Relaxed structures: Sn2HfGeSi2N8

A uniaxial stress strained Sn2HfGeSi2N8 along [001]. Positive strain is tensile. Indices refer to the conventional cell of the ordered crystal (Cm). The atoms and the rest of the lattice relaxed, so that the only stress is the imposed one.

Sn2HfGeSi2N8 (Cm), unstable to distortion according to a learned potential, relaxed in PBEsol (Quantum ESPRESSO):
{"group": "Cm", "cell": {"a": 10.311, "b": 6.076, "c": 6.004, "beta": 124.67}, "sites": [["Ge", "2a", 0.4979, 0, 0.4886], ["Hf", "2a", 0.1263, 0, 0.8996], ["N", "2a", 0.3503, 0, 0.5982], ["N", "2a", 0.3736, 0, 0.1164], ["N", "2a", 0.3757, 0.5, 0.6165], ["N", "2a", 0.3934, 0.5, 0.1477], ["N", "4b", 0.121, 0.2308, 0.605], ["N", "4b", 0.1351, 0.255, 0.1398], ["Si", "2a", 0.1192, 0, 0.3903], ["Si", "2a", 0.2528, 0.5, 0.2613], ["Sn", "4b", 0.3742, 0.2494, 0.871]]}

Sn2HfGeSi2N8 (Cm), -1.6% uniaxial strain along [001], relaxed in PBEsol (Quantum ESPRESSO):
{"group": "Cm", "cell": {"a": 10.285, "b": 6.083, "c": 5.908, "beta": 123.99}, "sites": [["Ge", "2a", 0.4991, 0, 0.4899], ["Hf", "2a", 0.1261, 0, 0.8997], ["N", "2a", 0.3508, 0, 0.5973], ["N", "2a", 0.3725, 0, 0.1165], ["N", "2a", 0.3764, 0.5, 0.6171], ["N", "2a", 0.3933, 0.5, 0.1483], ["N", "4b", 0.1216, 0.2313, 0.6052], ["N", "4b", 0.1344, 0.2561, 0.1398], ["Si", "2a", 0.1196, 0, 0.3892], ["Si", "2a", 0.2525, 0.5, 0.2607], ["Sn", "4b", 0.3739, 0.2493, 0.8707]]}

Sn2HfGeSi2N8 (Cm), -0.8% uniaxial strain along [001], relaxed in PBEsol (Quantum ESPRESSO):
{"group": "Cm", "cell": {"a": 10.298, "b": 6.079, "c": 5.956, "beta": 124.32}, "sites": [["Ge", "2a", 0.4985, 0, 0.4893], ["Hf", "2a", 0.1262, 0, 0.8995], ["N", "2a", 0.3506, 0, 0.5978], ["N", "2a", 0.3731, 0, 0.1164], ["N", "2a", 0.376, 0.5, 0.6168], ["N", "2a", 0.3933, 0.5, 0.148], ["N", "4b", 0.1213, 0.2311, 0.6051], ["N", "4b", 0.1347, 0.2555, 0.1399], ["Si", "2a", 0.1195, 0, 0.3896], ["Si", "2a", 0.2527, 0.5, 0.261], ["Sn", "4b", 0.3741, 0.2494, 0.8709]]}

Sn2HfGeSi2N8 (Cm), +0.8% uniaxial strain along [001], relaxed in PBEsol (Quantum ESPRESSO):
{"group": "Cm", "cell": {"a": 10.324, "b": 6.074, "c": 6.052, "beta": 125.02}, "sites": [["Ge", "2a", 0.4973, 0, 0.4879], ["Hf", "2a", 0.1265, 0, 0.9], ["N", "2a", 0.3499, 0, 0.5984], ["N", "2a", 0.3743, 0, 0.1163], ["N", "2a", 0.3754, 0.5, 0.6162], ["N", "2a", 0.3936, 0.5, 0.1473], ["N", "4b", 0.1207, 0.2306, 0.6049], ["N", "4b", 0.1355, 0.2548, 0.1395], ["Si", "2a", 0.1189, 0, 0.3912], ["Si", "2a", 0.253, 0.5, 0.2615], ["Sn", "4b", 0.3744, 0.2495, 0.8712]]}

Sn2HfGeSi2N8 (Cm), +1.6% uniaxial strain along [001], relaxed in PBEsol (Quantum ESPRESSO):
{"group": "Cm", "cell": {"a": 10.338, "b": 6.074, "c": 6.1, "beta": 125.38}, "sites": [["Ge", "2a", 0.0033, 0.5, 0.5128], ["Hf", "2a", 0.3732, 0.5, 0.0993], ["N", "2a", 0.1062, 0, 0.853], ["N", "2a", 0.125, 0, 0.3841], ["N", "2a", 0.125, 0.5, 0.8838], ["N", "2a", 0.1507, 0.5, 0.4014], ["N", "4b", 0.3641, 0.2453, 0.8612], ["N", "4b", 0.3797, 0.2695, 0.3951], ["Si", "2a", 0.2469, 0, 0.7383], ["Si", "2a", 0.3815, 0.5, 0.6074], ["Sn", "4b", 0.1253, 0.2505, 0.1287]]}

Sn2HfGeSi2N8 (Cm), +1.6% uniaxial strain along [001], other dimensions held, relaxed in PBEsol (Quantum ESPRESSO):
{"group": "Cm", "cell": {"a": 10.365, "b": 6.076, "c": 6.1, "beta": 125.09}, "sites": [["Ge", "2a", 0.0033, 0.5, 0.5133], ["Hf", "2a", 0.3735, 0.5, 0.0997], ["N", "2a", 0.1057, 0, 0.8523], ["N", "2a", 0.1244, 0, 0.384], ["N", "2a", 0.126, 0.5, 0.8841], ["N", "2a", 0.1505, 0.5, 0.4015], ["N", "4b", 0.3644, 0.2452, 0.8611], ["N", "4b", 0.3792, 0.2694, 0.3949], ["Si", "2a", 0.247, 0, 0.7379], ["Si", "2a", 0.3813, 0.5, 0.6077], ["Sn", "4b", 0.1255, 0.2506, 0.1288]]}
